Relaxed structures: Zr3PtN

Films of Zr3PtN with (110) faces were cut to different thicknesses. Each has the bulk's composition, and bare surfaces. Indices refer to the conventional cell of the ordered crystal (Cmcm). The in-plane lattice was held at the bulk's, and all atoms relaxed.

Zr3PtN (Cmcm), relaxed in PBEsol:
{"group": "Cmcm", "cell": {"a": 3.327, "b": 11.308, "c": 8.859}, "sites": [["N", "4a", 0, 0, 0], ["Pt", "4c", 0, 0.2501, 0.25], ["Zr", "4c", 0, 0.0531, 0.75], ["Zr", "8f", 0, 0.3711, 0.5532]]}

The (110) surface of Zr3PtN (Cmcm), 6.4 Å film, relaxed in r2SCAN:
20
Lattice="8.9179 0 0 0 5.9516 0 0 0 18.5614" pbc="T T F"
Zr 4.783 5.135 6.634
Zr 8.593 5.135 6.634
Pt 2.229 3.925 6.792
Zr 6.688 1.465 7.594
N 0.004 0.867 7.769
N 4.455 0.867 7.769
Zr 2.229 0.313 8.088
Pt 6.688 4.147 8.094
Zr 0.527 2.844 8.723
Zr 3.932 2.844 8.723
Zr 4.986 0.002 9.838
Zr 8.391 0.002 9.838
Zr 6.688 2.532 10.473
Pt 2.229 4.65 10.468
N 4.463 1.979 10.793
N 8.914 1.979 10.793
Zr 2.229 1.381 10.967
Pt 6.688 4.872 11.769
Zr 0.324 3.663 11.928
Zr 4.135 3.663 11.928

The (110) surface of Zr3PtN (Cmcm), 6.4 Å film, relaxed in PBEsol:
20
Lattice="8.8594 0 0 0 5.8938 0 0 0 18.5614" pbc="T T F"
Zr 4.734 5.069 6.669
Zr 8.555 5.069 6.669
Pt 2.215 3.846 6.833
Zr 6.645 1.438 7.614
N 0 0.88 7.768
N 4.429 0.88 7.768
Zr 2.215 0.346 8.072
Pt 6.645 4.117 8.136
Zr 0.501 2.825 8.738
Zr 3.929 2.825 8.738
Zr 4.931 5.887 9.823
Zr 8.358 5.887 9.823
Pt 2.215 4.595 10.425
Zr 6.645 2.472 10.49
N 0 1.938 10.794
N 4.43 1.938 10.794
Zr 2.215 1.381 10.947
Pt 6.645 4.866 11.729
Zr 0.304 3.643 11.892
Zr 4.125 3.643 11.892

The (110) surface of Zr3PtN (Cmcm), 9.6 Å film, relaxed in r2SCAN:
30
Lattice="8.9179 0 0 0 5.9516 0 0 0 21.7536" pbc="T T F"
Zr 4.748 5.052 6.617
Zr 8.629 5.052 6.617
Pt 2.229 3.955 7.027
Zr 6.688 1.419 7.547
N 4.491 0.836 7.709
N 8.885 0.836 7.709
Zr 2.229 0.554 7.877
Pt 6.688 4.072 8.067
Zr 0.427 2.778 8.853
Zr 4.032 2.778 8.853
Zr 5.003 5.898 9.773
Zr 8.374 5.898 9.773
Pt 2.229 4.625 9.932
Zr 6.688 2.561 10.676
N 0 1.897 10.877
N 4.459 1.897 10.877
Zr 2.229 1.233 11.077
Pt 6.688 5.121 11.822
Zr 0.544 3.848 11.98
Zr 3.915 3.848 11.98
Zr 4.886 1.016 12.9
Zr 8.491 1.016 12.9
Pt 2.229 5.675 13.687
Zr 6.688 3.24 13.876
N 0.032 2.959 14.045
N 4.426 2.959 14.045
Zr 2.229 2.375 14.207
Pt 6.688 5.791 14.727
Zr 0.289 4.694 15.136
Zr 4.17 4.694 15.136

The (110) surface of Zr3PtN (Cmcm), 9.6 Å film, relaxed in PBEsol:
30
Lattice="8.8594 0 0 0 5.8938 0 0 0 21.7536" pbc="T T F"
Zr 4.691 4.999 6.666
Zr 8.598 4.999 6.666
Pt 2.215 3.888 7.083
Zr 6.645 1.397 7.582
N 4.464 0.847 7.733
N 8.825 0.847 7.733
Zr 2.215 0.572 7.893
Pt 6.645 4.046 8.105
Zr 0.403 2.751 8.867
Zr 4.027 2.751 8.867
Zr 4.96 5.836 9.782
Zr 8.329 5.836 9.782
Pt 2.215 4.591 9.936
Zr 6.645 2.513 10.678
N 0 1.879 10.877
N 4.43 1.879 10.877
Zr 2.215 1.245 11.075
Pt 6.645 5.06 11.818
Zr 0.531 3.815 11.971
Zr 3.899 3.815 11.971
Zr 4.832 1.007 12.886
Zr 8.457 1.007 12.886
Pt 2.215 5.605 13.648
Zr 6.645 3.186 13.86
N 0.034 2.91 14.021
N 4.396 2.91 14.021
Zr 2.215 2.361 14.172
Pt 6.645 5.764 14.671
Zr 0.261 4.653 15.088
Zr 4.169 4.653 15.088

The (110) surface of Zr3PtN (Cmcm), 12.8 Å film, relaxed in r2SCAN:
40
Lattice="8.9179 0 0 0 5.9516 0 0 0 24.9459" pbc="T T F"
Zr 4.744 5.059 6.599
Zr 8.633 5.059 6.599
Pt 2.229 3.978 7.052
Zr 6.688 1.427 7.536
N 4.488 0.847 7.691
N 8.889 0.847 7.691
Zr 2.229 0.566 7.874
Pt 6.688 4.07 8.045
Zr 0.422 2.807 8.838
Zr 4.037 2.807 8.838
Zr 4.986 5.889 9.741
Zr 8.391 5.889 9.741
Pt 2.229 4.641 10.035
Zr 6.688 2.53 10.647
N 4.465 1.87 10.861
N 8.912 1.87 10.861
Zr 2.229 1.31 10.999
Pt 6.688 5.148 11.773
Zr 0.482 3.757 12.037
Zr 3.977 3.757 12.037
Zr 4.94 0.986 12.909
Zr 8.436 0.986 12.909
Pt 2.229 5.547 13.173
Zr 6.688 3.433 13.946
N 0.006 2.873 14.085
N 4.453 2.873 14.085
Zr 2.229 2.213 14.299
Pt 6.688 0.102 14.911
Zr 0.527 4.806 15.205
Zr 3.932 4.806 15.205
Zr 4.881 1.937 16.108
Zr 8.496 1.937 16.108
Pt 2.229 0.673 16.901
Zr 6.688 4.177 17.072
N 0.029 3.896 17.254
N 4.43 3.896 17.254
Zr 2.229 3.317 17.409
Pt 6.688 0.766 17.894
Zr 0.285 5.636 18.347
Zr 4.174 5.636 18.347

The (110) surface of Zr3PtN (Cmcm), 12.8 Å film, relaxed in PBEsol:
40
Lattice="8.8594 0 0 0 5.8938 0 0 0 24.9459" pbc="T T F"
Zr 4.686 5.01 6.665
Zr 8.604 5.01 6.665
Pt 2.215 3.911 7.14
Zr 6.645 1.404 7.591
N 4.462 0.862 7.733
N 8.827 0.862 7.733
Zr 2.215 0.591 7.901
Pt 6.645 4.047 8.101
Zr 0.396 2.774 8.871
Zr 4.033 2.774 8.871
Zr 4.939 5.83 9.77
Zr 8.35 5.83 9.77
Pt 2.215 4.61 10.062
Zr 6.645 2.488 10.675
N 4.437 1.845 10.876
N 8.852 1.845 10.876
Zr 2.215 1.32 11.015
Pt 6.645 5.095 11.787
Zr 0.461 3.722 12.041
Zr 3.968 3.722 12.041
Zr 4.891 0.975 12.905
Zr 8.398 0.975 12.905
Pt 2.215 5.496 13.159
Zr 6.645 3.377 13.931
N 0.007 2.852 14.069
N 4.423 2.852 14.069
Zr 2.215 2.209 14.271
Pt 6.645 0.087 14.884
Zr 0.509 4.761 15.176
Zr 3.92 4.761 15.176
Zr 4.826 1.923 16.075
Zr 8.463 1.923 16.075
Pt 2.215 0.65 16.845
Zr 6.645 4.106 17.045
N 0.033 3.835 17.213
N 4.397 3.835 17.213
Zr 2.215 3.293 17.355
Pt 6.645 0.786 17.806
Zr 0.256 5.581 18.281
Zr 4.174 5.581 18.281
